Relaxed structures: Hf5RhRu4

Biaxial strain was applied to Hf5RhRu4 in the (001) plane. Positive strain is tensile. The atoms and the rest of the lattice relaxed, so that the only stress is the imposed one.

Hf5RhRu4 (P4/mmm), -2% biaxial strain in the (001) plane, relaxed in r2SCAN (VASP):
{"group": "P4/mmm", "cell": {"a": 3.172, "c": 16.326}, "sites": [["Hf", "1a", 0, 0, 0], ["Hf", "2g", 0, 0, 0.1991], ["Hf", "2g", 0, 0, 0.3983], ["Rh", "1d", 0.5, 0.5, 0.5], ["Ru", "2h", 0.5, 0.5, 0.1], ["Ru", "2h", 0.5, 0.5, 0.3004]]}

Hf5RhRu4 (P4/mmm), -2% biaxial strain in the (001) plane, relaxed in PBEsol (VASP):
{"group": "P4/mmm", "cell": {"a": 3.151, "c": 16.273}, "sites": [["Hf", "1a", 0, 0, 0], ["Hf", "2g", 0, 0, 0.1989], ["Hf", "2g", 0, 0, 0.3979], ["Rh", "1d", 0.5, 0.5, 0.5], ["Ru", "2h", 0.5, 0.5, 0.0998], ["Ru", "2h", 0.5, 0.5, 0.2998]]}

Hf5RhRu4 (P4/mmm), -1% biaxial strain in the (001) plane, relaxed in r2SCAN (VASP):
{"group": "P4/mmm", "cell": {"a": 3.205, "c": 16.162}, "sites": [["Hf", "1a", 0, 0, 0], ["Hf", "2g", 0, 0, 0.1997], ["Hf", "2g", 0, 0, 0.3992], ["Rh", "1d", 0.5, 0.5, 0.5], ["Ru", "2h", 0.5, 0.5, 0.1003], ["Ru", "2h", 0.5, 0.5, 0.3011]]}

Hf5RhRu4 (P4/mmm), -1% biaxial strain in the (001) plane, relaxed in PBEsol (VASP):
{"group": "P4/mmm", "cell": {"a": 3.183, "c": 16.073}, "sites": [["Hf", "1a", 0, 0, 0], ["Hf", "2g", 0, 0, 0.1995], ["Hf", "2g", 0, 0, 0.3989], ["Rh", "1d", 0.5, 0.5, 0.5], ["Ru", "2h", 0.5, 0.5, 0.1002], ["Ru", "2h", 0.5, 0.5, 0.3007]]}

Hf5RhRu4 (P4/mmm), +1% biaxial strain in the (001) plane, relaxed in r2SCAN (VASP):
{"group": "P4/mmm", "cell": {"a": 3.269, "c": 15.959}, "sites": [["Hf", "1a", 0, 0, 0], ["Hf", "2g", 0, 0, 0.1999], ["Hf", "2g", 0, 0, 0.3998], ["Rh", "1d", 0.5, 0.5, 0.5], ["Ru", "2h", 0.5, 0.5, 0.1005], ["Ru", "2h", 0.5, 0.5, 0.3016]]}

Hf5RhRu4 (P4/mmm), +1% biaxial strain in the (001) plane, relaxed in PBEsol (VASP):
{"group": "P4/mmm", "cell": {"a": 3.247, "c": 15.841}, "sites": [["Hf", "1a", 0, 0, 0], ["Hf", "2g", 0, 0, 0.1999], ["Hf", "2g", 0, 0, 0.3996], ["Rh", "1d", 0.5, 0.5, 0.5], ["Ru", "2h", 0.5, 0.5, 0.1004], ["Ru", "2h", 0.5, 0.5, 0.3013]]}

Hf5RhRu4 (P4/mmm), +2% biaxial strain in the (001) plane, relaxed in r2SCAN (VASP):
{"group": "P4/mmm", "cell": {"a": 3.302, "c": 15.879}, "sites": [["Hf", "1a", 0, 0, 0], ["Hf", "2g", 0, 0, 0.2], ["Hf", "2g", 0, 0, 0.3999], ["Rh", "1d", 0.5, 0.5, 0.5], ["Ru", "2h", 0.5, 0.5, 0.1006], ["Ru", "2h", 0.5, 0.5, 0.3018]]}

Hf5RhRu4 (P4/mmm), +2% biaxial strain in the (001) plane, relaxed in PBEsol (VASP):
{"group": "P4/mmm", "cell": {"a": 3.279, "c": 15.744}, "sites": [["Hf", "1a", 0, 0, 0], ["Hf", "2g", 0, 0, 0.1999], ["Hf", "2g", 0, 0, 0.3998], ["Rh", "1d", 0.5, 0.5, 0.5], ["Ru", "2h", 0.5, 0.5, 0.1005], ["Ru", "2h", 0.5, 0.5, 0.3015]]}

Hf5RhRu4 (P4/mmm), +2% biaxial strain in the (001) plane, other dimensions held, relaxed in r2SCAN (VASP):
{"group": "P4/mmm", "cell": {"a": 3.302, "c": 16.052}, "sites": [["Hf", "1a", 0, 0, 0], ["Hf", "2g", 0, 0, 0.1999], ["Hf", "2g", 0, 0, 0.3998], ["Rh", "1d", 0.5, 0.5, 0.5], ["Ru", "2h", 0.5, 0.5, 0.1006], ["Ru", "2h", 0.5, 0.5, 0.3017]]}

Hf5RhRu4 (P4/mmm), +2% biaxial strain in the (001) plane, other dimensions held, relaxed in PBEsol (VASP):
{"group": "P4/mmm", "cell": {"a": 3.279, "c": 15.947}, "sites": [["Hf", "1a", 0, 0, 0], ["Hf", "2g", 0, 0, 0.1999], ["Hf", "2g", 0, 0, 0.3996], ["Rh", "1d", 0.5, 0.5, 0.5], ["Ru", "2h", 0.5, 0.5, 0.1005], ["Ru", "2h", 0.5, 0.5, 0.3015]]}
